Relaxed structures: InGa3P4

In InGa3P4, every P atom was replaced by N, As or Sb. Each began in the structure of InGa3P4, and the atoms and the lattice relaxed within its symmetry.

InGa3P4 (P-4m2), relaxed in SCAN (VASP):
{"group": "P-4m2", "cell": {"a": 3.918, "c": 11.185}, "sites": [["Ga", "1b", 0.5, 0.5, 0], ["Ga", "2e", 0, 0, 0.241], ["In", "1c", 0.5, 0.5, 0.5], ["P", "2g", 0, 0.5, 0.1205], ["P", "2g", 0, 0.5, 0.6403]]}

InGa3N4 (P-4m2), relaxed in PBEsol (VASP):
{"group": "P-4m2", "cell": {"a": 3.256, "c": 9.291}, "sites": [["Ga", "1b", 0.5, 0.5, 0], ["Ga", "2e", 0, 0, 0.2357], ["In", "1c", 0.5, 0.5, 0.5], ["N", "2g", 0, 0.5, 0.1177], ["N", "2g", 0, 0.5, 0.6478]]}

InGa3N4 (P-4m2), relaxed in SCAN (VASP):
{"group": "P-4m2", "cell": {"a": 3.257, "c": 9.305}, "sites": [["Ga", "1b", 0.5, 0.5, 0], ["Ga", "2e", 0, 0, 0.2358], ["In", "1c", 0.5, 0.5, 0.5], ["N", "2g", 0, 0.5, 0.1179], ["N", "2g", 0, 0.5, 0.6476]]}

InGa3As4 (P-4m2), relaxed in SCAN (VASP):
{"group": "P-4m2", "cell": {"a": 4.078, "c": 11.562}, "sites": [["As", "2g", 0, 0.5, 0.1202], ["As", "2g", 0, 0.5, 0.6398], ["Ga", "1b", 0.5, 0.5, 0], ["Ga", "2e", 0, 0, 0.2406], ["In", "1c", 0.5, 0.5, 0.5]]}

InGa3As4 (P-4m2), held on the lattice of InGa3P4, relaxed in PBEsol (VASP):
{"group": "P-4m2", "cell": {"a": 3.916, "c": 11.13}, "sites": [["As", "2g", 0, 0.5, 0.1201], ["As", "2g", 0, 0.5, 0.641], ["Ga", "1b", 0.5, 0.5, 0], ["Ga", "2e", 0, 0, 0.2402], ["In", "1c", 0.5, 0.5, 0.5]]}

InGa3As4 (P-4m2), held on the lattice of InGa3P4, relaxed in SCAN (VASP):
{"group": "P-4m2", "cell": {"a": 3.919, "c": 11.185}, "sites": [["As", "2g", 0, 0.5, 0.1202], ["As", "2g", 0, 0.5, 0.6405], ["Ga", "1b", 0.5, 0.5, 0], ["Ga", "2e", 0, 0, 0.2407], ["In", "1c", 0.5, 0.5, 0.5]]}
